Relaxed structures: AlSb

A uniaxial stress strained AlSb along [110]. Positive strain is tensile. The atoms and the rest of the lattice relaxed, so that the only stress is the imposed one.

AlSb (F-43m), -1.6% uniaxial strain along [110], relaxed in PBE (GPAW):
{"group": "Imm2", "cell": {"a": 4.327, "b": 4.4, "c": 6.262}, "sites": [["Al", "2a", 0, 0, 0.0012], ["Sb", "2b", 0, 0.5, 0.2488]]}

AlSb (F-43m), -0.8% uniaxial strain along [110], relaxed in PBE (GPAW):
{"group": "Imm2", "cell": {"a": 4.362, "b": 4.398, "c": 6.24}, "sites": [["Al", "2a", 0, 0, 0.9994], ["Sb", "2b", 0, 0.5, 0.7506]]}

AlSb (F-43m), +0.8% uniaxial strain along [110], relaxed in PBE (GPAW):
{"group": "Imm2", "cell": {"a": 4.396, "b": 4.432, "c": 6.196}, "sites": [["Al", "2a", 0, 0, 0.9994], ["Sb", "2b", 0, 0.5, 0.7506]]}

AlSb (F-43m), +1.6% uniaxial strain along [110], relaxed in PBE (GPAW):
{"group": "Imm2", "cell": {"a": 4.394, "b": 4.467, "c": 6.173}, "sites": [["Al", "2a", 0, 0, 0.0012], ["Sb", "2b", 0, 0.5, 0.2488]]}

AlSb (F-43m), +1.6% uniaxial strain along [110], other dimensions held, relaxed in PBE (GPAW):
{"group": "Imm2", "cell": {"a": 4.397, "b": 4.467, "c": 6.218}, "sites": [["Al", "2a", 0, 0, 0.0011], ["Sb", "2b", 0, 0.5, 0.2489]]}
